Crystal record: NbCoSi (F-43m)

This crystal was derived from MoCoSi (F-43m; itself made from CoSi2 by substitution) by replacing Mo by Nb.

VASP relaxed the cell in PBEsol, with PBE PAW potentials (Si, Co, Nb_sv), a 450 eV cutoff, Gaussian smearing of 0.1 eV. That geometry also served for the hybrid HSEsol (VASP). A copy was also relaxed with the machine-learned potential SevenNet-l3i5 and r2SCAN (VASP).

Computing times, on virtual CPUs of a shared Intel Xeon server
Method | k-points | One run
PBEsol (VASP) | 11×11×11 | 15 s on 1 CPU
r2SCAN (VASP) | 11×11×11 | 1.9 min on 1 CPU
HSEsol (VASP) | 6×6×6 | 26 min on 4 CPUs
SevenNet-l3i5 | n/a | under 1 s on 1 CPU
One run is the wall time to compute the 3-atom cell from scratch, at fixed geometry with those k-points, plus any analysis of its bands, orbitals and charges, which differs between methods.

The properties listed below are for a state with no moment on Co.

The crystal is cubic, F-43m (No. 216), with a = 5.570 Å. Its sites are Si 4c (1/4, 1/4, 1/4); Co 4a (0, 0, 0); Nb 4d (1/4, 1/4, 3/4).

Band gap (eV): PBEsol gives 0.84, HSEsol gives 1.57, r2SCAN gives 1.08
Formation energy (eV/atom): PBEsol gives −0.703, SevenNet-l3i5 gives −0.497
Volume per atom (Å³): PBEsol gives 14.40, SevenNet-l3i5 gives 15.15, r2SCAN gives 14.60
Bulk modulus (GPa): PBEsol gives 210, SevenNet-l3i5 gives 181
Harmonic-mean electron mass (m_e): PBEsol gives 0.208
Harmonic-mean hole mass (m_e): PBEsol gives 0.54
Shear modulus (GPa): PBEsol gives 114, SevenNet-l3i5 gives 34
Debye temperature from elasticity (K): PBEsol gives 553, SevenNet-l3i5 gives 310
Highest TO phonon at Γ (cm⁻¹): PBEsol gives 339, SevenNet-l3i5 gives 290, r2SCAN gives 336

In PBEsol the gap is indirect; the conduction edge is mainly Nb d.

At 0 K, PBEsol finds no imaginary vibration at the zone centre.